Magnetic moments of La3Ni2Ga2 (Pbcm)

The starting structure is Materials Project mp-21529.

VASP relaxed the atoms and the lattice in PBE, with PBE PAW potentials (Ni_pv, Ga_d, La), a 520 eV cutoff, Gaussian smearing of 0.1 eV and 5×3×2 k-points along the computed cell's own vectors. The spins are collinear and spin–orbit coupling is left out, so no moment has an orbital part. An atom's moment is the part within a sphere round it, so the atoms' moments needn't add up to the cell's.

Computing times, on virtual CPUs of a shared server
Method | k-points | Work | Runs | Total CPU time
PBE (VASP) | 5×3×2 | 1 cell of 28 atoms, relaxed | 5 | 21 h
A total includes any relaxation, mostly from another method's geometry, and further runs for band edges, spin states, other properties or references, whose cells and meshes can differ.

The PBE formation energy is against the pure elements, each relaxed by the same method, and has no fitted corrections. In a test on known compounds, such values lay typically 0.05 eV per atom from measured enthalpies, and over 0.18 in one case of ten. It doesn't show whether the crystal is stable against other compounds.

The crystal is orthorhombic (Pbcm). Its 28-atom cell in JSON:
{"lattice_angstrom": [[5.7547, 0.0, 0.0], [0.0, 8.3255, 0.0], [0.0, 0.0, 13.1868]], "species": ["Ni", "Ni", "Ni", "Ni", "Ni", "Ni", "Ni", "Ni", "Ga", "Ga", "Ga", "Ga", "Ga", "Ga", "Ga", "Ga", "La", "La", "La", "La", "La", "La", "La", "La", "La", "La", "La", "La"], "fractional": [[0.3898, 0.4648, 0.4124], [0.3898, 0.0352, 0.5876], [0.6102, 0.9648, 0.0876], [0.6102, 0.5352, 0.9124], [0.6102, 0.5352, 0.5876], [0.6102, 0.9648, 0.4124], [0.3898, 0.0352, 0.9124], [0.3898, 0.4648, 0.0876], [0.8245, 0.6046, 0.75], [0.8245, 0.8954, 0.25], [0.1755, 0.1046, 0.75], [0.1755, 0.3954, 0.25], [0.647, 0.25, 0.0], [0.353, 0.75, 0.5], [0.353, 0.75, 0.0], [0.647, 0.25, 0.5], [0.3343, 0.7517, 0.75], [0.3343, 0.7483, 0.25], [0.6657, 0.2517, 0.75], [0.6657, 0.2483, 0.25], [0.1598, 0.1011, 0.4043], [0.1598, 0.3989, 0.5957], [0.8402, 0.6011, 0.0957], [0.8402, 0.8989, 0.9043], [0.8402, 0.8989, 0.5957], [0.8402, 0.6011, 0.4043], [0.1598, 0.3989, 0.9043], [0.1598, 0.1011, 0.0957]]}

Spin moments in μB, in the same order of atoms:
PBE: 0.00 0.00 0.00 0.00 0.00 0.00 0.00 0.00 0.00 0.00 0.00 0.00 0.00 0.00 0.00 0.00 0.00 0.00 0.00 0.00 0.00 0.00 0.00 0.00 0.00 0.00 0.00 0.00

Property | Method and value
Net spin moment of the 28-atom cell | PBE gives 0.00 μB
Formation energy | PBE gives −0.518 eV/atom
Volume | PBE gives 22.56 Å³ per atom

In PBE the state given has no atom with a moment of 0.1 μB or more, and no gap or one of under 0.1 eV. Its spins started with sizes of 1.5 μB on Ni. The crystal was first relaxed from a start with parallel spins, and two other patterns of signs were then tried at that geometry. Both ended with much the same moments as the first. An order that wasn't tried may lie lower. The relaxation kept the symmetry of the atoms and their starting spins. Any distortions of under 0.02 Å were then averaged out.